Relaxed structures: Sn8Ge3Si5

In Sn8Ge3Si5, every Si atom was replaced by C or Pb. Each began in the structure of Sn8Ge3Si5, and the atoms and the lattice relaxed within its symmetry.

Sn8Ge3Si5 (Pm), relaxed in PBEsol (GPAW):
{"group": "Pm", "cell": {"a": 8.562, "b": 4.223, "c": 12.761, "beta": 109.44}, "sites": [["Ge", "1a", 0.4346, 0, 0.3564], ["Ge", "1a", 0.9275, 0, 0.3627], ["Ge", "1b", 0.5859, 0.5, 0.1387], ["Si", "1a", 0.1258, 0, 0.2603], ["Si", "1a", 0.6321, 0, 0.2472], ["Si", "1a", 0.6935, 0, 0.9076], ["Si", "1b", 0.4899, 0.5, 0.4658], ["Si", "1b", 0.7426, 0.5, 0.0104], ["Sn", "1a", 0.1883, 0, 0.869], ["Sn", "1a", 0.4068, 0, 0.7524], ["Sn", "1a", 0.8494, 0, 0.7649], ["Sn", "1b", 0.0531, 0.5, 0.1365], ["Sn", "1b", 0.2712, 0.5, 0.0166], ["Sn", "1b", 0.3295, 0.5, 0.6038], ["Sn", "1b", 0.7788, 0.5, 0.6156], ["Sn", "1b", 0.9909, 0.5, 0.4923]]}

Sn8Ge3C5 (Pm), unstable to distortion according to a learned potential, relaxed in PBEsol (GPAW):
{"group": "Pm", "cell": {"a": 9.058, "b": 3.1, "c": 11.285, "beta": 110.66}, "sites": [["C", "1a", 0.0973, 0, 0.2393], ["C", "1a", 0.6874, 0, 0.9473], ["C", "1a", 0.7569, 0, 0.2859], ["C", "1b", 0.439, 0.5, 0.3975], ["C", "1b", 0.7455, 0.5, 0.0186], ["Ge", "1a", 0.3312, 0, 0.3007], ["Ge", "1a", 0.9916, 0, 0.3619], ["Ge", "1b", 0.68, 0.5, 0.1726], ["Sn", "1a", 0.0733, 0, 0.8615], ["Sn", "1a", 0.4208, 0, 0.8568], ["Sn", "1a", 0.7182, 0, 0.7518], ["Sn", "1b", 0.0112, 0.5, 0.0968], ["Sn", "1b", 0.0777, 0.5, 0.588], ["Sn", "1b", 0.3614, 0.5, 0.0843], ["Sn", "1b", 0.4068, 0.5, 0.5862], ["Sn", "1b", 0.7018, 0.5, 0.4508]]}

Sn8Ge3Pb5 (Pm), relaxed in PBEsol (GPAW):
{"group": "Pm", "cell": {"a": 9.207, "b": 4.552, "c": 13.83, "beta": 109.4}, "sites": [["Ge", "1a", 0.0665, 0, 0.6248], ["Ge", "1a", 0.5575, 0, 0.6269], ["Ge", "1b", 0.4279, 0.5, 0.8685], ["Pb", "1a", 0.3716, 0, 0.7487], ["Pb", "1a", 0.8117, 0, 0.132], ["Pb", "1a", 0.8685, 0, 0.7356], ["Pb", "1b", 0.0082, 0.5, 0.5071], ["Pb", "1b", 0.7318, 0.5, 0.9868], ["Sn", "1a", 0.1356, 0, 0.2492], ["Sn", "1a", 0.317, 0, 0.1198], ["Sn", "1a", 0.6205, 0, 0.2595], ["Sn", "1b", 0.1972, 0.5, 0.3769], ["Sn", "1b", 0.2578, 0.5, 0.9918], ["Sn", "1b", 0.5023, 0.5, 0.5151], ["Sn", "1b", 0.6847, 0.5, 0.3865], ["Sn", "1b", 0.9411, 0.5, 0.8708]]}
